Relaxed structures: Ni3In

Films of Ni3In with (111) faces were cut to different thicknesses. Each has the bulk's composition, and bare surfaces. The in-plane lattice was held at the bulk's, and all atoms relaxed.

The (111) surface of Ni3In (Pm-3m), 4.3 Å film, spin-polarized, relaxed in PBE (VASP):
8
Lattice="5.2954 0 0 -2.6477 4.586 0 0 0 15.1625" pbc="T T F"
In 0 3.057 6.133
Ni 1.358 0.784 6.66
Ni 3.937 0.784 6.66
Ni 2.648 3.017 6.66
Ni 0 1.568 8.503
Ni -1.289 3.802 8.503
Ni 1.289 3.802 8.503
In 2.648 1.529 9.029

The (111) surface of Ni3In (Pm-3m), 6.5 Å film, spin-polarized, relaxed in PBE (VASP):
12
Lattice="5.2954 0 0 -2.6477 4.586 0 0 0 17.3249" pbc="T T F"
In 0 3.057 6.268
Ni 1.259 0.727 6.629
Ni 4.036 0.727 6.629
Ni 2.648 3.132 6.629
Ni 0 1.529 8.662
In 2.648 1.529 8.662
Ni -1.324 3.822 8.662
Ni 1.324 3.822 8.662
Ni -1.259 2.33 10.696
Ni 1.259 2.33 10.696
Ni 0 4.511 10.696
In 0 0 11.057

The (111) surface of Ni3In (Pm-3m), 8.6 Å film, spin-polarized, relaxed in PBE (VASP):
16
Lattice="5.2954 0 0 -2.6477 4.586 0 0 0 19.4874" pbc="T T F"
In 0 3.057 6.238
Ni 1.271 0.734 6.651
Ni 4.024 0.734 6.651
Ni 2.648 3.118 6.651
Ni 0 1.586 8.644
Ni -1.274 3.793 8.644
Ni 1.274 3.793 8.644
In 2.648 1.529 8.743
In 0 0 10.745
Ni -1.274 2.321 10.844
Ni 1.274 2.321 10.844
Ni 0 4.529 10.844
Ni 1.376 0.795 12.837
Ni 3.919 0.795 12.837
Ni 2.648 2.997 12.837
In 0 3.057 13.249
